Relaxed structures: ThRhSb

In ThRhSb, every Sb atom was replaced by P or As. Each began in the structure of ThRhSb, and the atoms and the lattice relaxed within its symmetry.

ThRhSb (F-43m), relaxed in r2SCAN (VASP):
{"group": "F-43m", "cell": {"a": 6.705}, "sites": [["Rh", "4c", 0.25, 0.25, 0.25], ["Sb", "4b", 0, 0, 0.5], ["Th", "4a", 0, 0, 0]]}

ThRhSb (F-43m), relaxed in PBEsol (VASP):
{"group": "F-43m", "cell": {"a": 6.642}, "sites": [["Rh", "4c", 0.25, 0.25, 0.25], ["Sb", "4b", 0, 0, 0.5], ["Th", "4a", 0, 0, 0]]}

ThRhSb (F-43m), relaxed in r2SCAN+SOC (VASP):
{"group": "F-43m", "cell": {"a": 6.703}, "sites": [["Rh", "4c", 0.25, 0.25, 0.25], ["Sb", "4b", 0, 0, 0.5], ["Th", "4a", 0, 0, 0]]}

ThRhSb (F-43m), relaxed in revM06 (VASP):
{"group": "F-43m", "cell": {"a": 6.686}, "sites": [["Rh", "4c", 0.25, 0.25, 0.25], ["Sb", "4b", 0, 0, 0.5], ["Th", "4a", 0, 0, 0]]}

ThRhSb (F-43m), relaxed in HSE06 (VASP):
{"group": "F-43m", "cell": {"a": 6.669}, "sites": [["Rh", "4c", 0.25, 0.25, 0.25], ["Sb", "4b", 0, 0, 0.5], ["Th", "4a", 0, 0, 0]]}

ThRhP (F-43m), unstable to distortion according to a learned potential, relaxed in PBEsol (VASP):
{"group": "F-43m", "cell": {"a": 6.345}, "sites": [["P", "4b", 0, 0, 0.5], ["Rh", "4c", 0.25, 0.25, 0.25], ["Th", "4a", 0, 0, 0]]}

ThRhP (F-43m), unstable to distortion according to a learned potential, relaxed in r2SCAN+SOC (VASP):
{"group": "F-43m", "cell": {"a": 6.4}, "sites": [["P", "4b", 0, 0, 0.5], ["Rh", "4c", 0.25, 0.25, 0.25], ["Th", "4a", 0, 0, 0]]}

ThRhP (F-43m), unstable to distortion according to a learned potential, relaxed in revM06 (VASP):
{"group": "F-43m", "cell": {"a": 6.393}, "sites": [["P", "4b", 0, 0, 0.5], ["Rh", "4c", 0.25, 0.25, 0.25], ["Th", "4a", 0, 0, 0]]}

ThRhP (F-43m), unstable to distortion according to a learned potential, relaxed in HSE06 (VASP):
{"group": "F-43m", "cell": {"a": 6.37}, "sites": [["P", "4b", 0, 0, 0.5], ["Rh", "4c", 0.25, 0.25, 0.25], ["Th", "4a", 0, 0, 0]]}

ThRhAs (F-43m), relaxed in PBEsol (VASP):
{"group": "F-43m", "cell": {"a": 6.441}, "sites": [["As", "4b", 0, 0, 0.5], ["Rh", "4c", 0.25, 0.25, 0.25], ["Th", "4a", 0, 0, 0]]}

ThRhAs (F-43m), relaxed in r2SCAN+SOC (VASP):
{"group": "F-43m", "cell": {"a": 6.494}, "sites": [["As", "4b", 0, 0, 0.5], ["Rh", "4c", 0.25, 0.25, 0.25], ["Th", "4a", 0, 0, 0]]}

ThRhAs (F-43m), relaxed in revM06 (VASP):
{"group": "F-43m", "cell": {"a": 6.479}, "sites": [["As", "4b", 0, 0, 0.5], ["Rh", "4c", 0.25, 0.25, 0.25], ["Th", "4a", 0, 0, 0]]}

ThRhAs (F-43m), relaxed in HSE06 (VASP):
{"group": "F-43m", "cell": {"a": 6.464}, "sites": [["As", "4b", 0, 0, 0.5], ["Rh", "4c", 0.25, 0.25, 0.25], ["Th", "4a", 0, 0, 0]]}

ThRhAs (F-43m), held on the lattice of ThRhSb, relaxed in r2SCAN (VASP):
{"group": "F-43m", "cell": {"a": 6.705}, "sites": [["As", "4b", 0, 0, 0.5], ["Rh", "4c", 0.25, 0.25, 0.25], ["Th", "4a", 0, 0, 0]]}

ThRhAs (F-43m), held on the lattice of ThRhSb, relaxed in PBEsol (VASP):
{"group": "F-43m", "cell": {"a": 6.642}, "sites": [["As", "4b", 0, 0, 0.5], ["Rh", "4c", 0.25, 0.25, 0.25], ["Th", "4a", 0, 0, 0]]}

ThRhAs (F-43m), held on the lattice of ThRhSb, relaxed in r2SCAN+SOC (VASP):
{"group": "F-43m", "cell": {"a": 6.703}, "sites": [["As", "4b", 0, 0, 0.5], ["Rh", "4c", 0.25, 0.25, 0.25], ["Th", "4a", 0, 0, 0]]}

ThRhAs (F-43m), held on the lattice of ThRhSb, relaxed in revM06 (VASP):
{"group": "F-43m", "cell": {"a": 6.683}, "sites": [["As", "4b", 0, 0, 0.5], ["Rh", "4c", 0.25, 0.25, 0.25], ["Th", "4a", 0, 0, 0]]}

ThRhAs (F-43m), held on the lattice of ThRhSb, relaxed in HSE06 (VASP):
{"group": "F-43m", "cell": {"a": 6.668}, "sites": [["As", "4b", 0, 0, 0.5], ["Rh", "4c", 0.25, 0.25, 0.25], ["Th", "4a", 0, 0, 0]]}
